Monoclinic In4O3Te3 from first principles

In4O3Te3 was modelled from In4O3S3 (Cm; itself made from Ga2O3 by substitution) by replacing S by Te.

The geometry is from PBEsol (420 eV cutoff) under symmetry constraints. Single-point runs followed with r2SCAN. Values from the machine-learned potential MACE-MPA-0 follow a separate relaxation.

Computing times, on virtual CPUs of a shared Intel Xeon (Granite Rapids) server
Method | k-points | One run
PBEsol | 8×4×8 | 3.9 min on 2 CPUs
r2SCAN | 8×4×8 | 4.2 min on 1 CPU
MACE-MPA-0 | n/a | under 1 s on 1 CPU
One run is the wall time to compute the 10-atom cell from scratch, at fixed geometry with those k-points, plus any analysis of its bands, orbitals and charges, which differs between methods.

An atom moved by 1.1 Å as the cell relaxed, so its bonds may not be those that it was built with. Spin-orbit coupling is left out of the properties listed below, though the crystal holds Te.

{"space_group": "Cm (No. 8)", "abc_angstrom": [13.737, 4.173, 7.957], "angles": [90, 93.52, 90], "sites": [["O", "2a", 0.595, 0, 0.7391], ["O", "2a", 0.7898, 0, 0.4329], ["O", "2a", 0.1774, 0, 0.5713], ["Te", "2a", 0.4676, 0, 0.2925], ["Te", "2a", 0.1825, 0, 0.126], ["Te", "2a", 0.8881, 0, 0.8135], ["In", "2a", 0.3346, 0, 0.5608], ["In", "2a", 0.6435, 0, 0.4956], ["In", "2a", 0.8243, 0, 0.1675], ["In", "2a", 0.0971, 0, 0.8009]]}

At 0 K, MACE-MPA-0 finds no imaginary vibration in a supercell of 20 atoms.

Property | PBEsol | MACE-MPA-0 | r2SCAN
Band gap (eV) | 0.00 | n/a | 0.25
Formation energy (eV/atom) | −0.831 | −0.905 | n/a
Volume per atom (Å³) | 22.77 | 23.89 | n/a
Bulk modulus (GPa) | n/a | 44 | n/a

It has no band gap in PBEsol, and the states at the Fermi level are mainly Te p.